Relaxed structures: SiC

In SiC, one C atom in 16 was replaced by B or N. All runs used one cell of 32 atoms, in which the atoms and the lattice relaxed.

B substituting for C in SiC (F-43m), 1 in 16, spin-polarized, relaxed in PBE (GPAW):
{"group": "I-43m", "cell": {"a": 8.816}, "sites": [["B", "2a", 0, 0, 0], ["C", "6b", 0, 0, 0.5], ["C", "24g", 0.0001, 0.2518, 0.7482], ["Si", "8c", 0.1278, 0.1278, 0.1278], ["Si", "24g", 0.1242, 0.1242, 0.6253]]}

N substituting for C in SiC (F-43m), 1 in 16, relaxed in PBE (GPAW):
{"group": "I-43m", "cell": {"a": 8.751}, "sites": [["C", "6b", 0, 0, 0.5], ["C", "24g", 0.0005, 0.2489, 0.7511], ["N", "2a", 0, 0, 0], ["Si", "8c", 0.1268, 0.1268, 0.1268], ["Si", "24g", 0.1249, 0.3747, 0.3747]]}
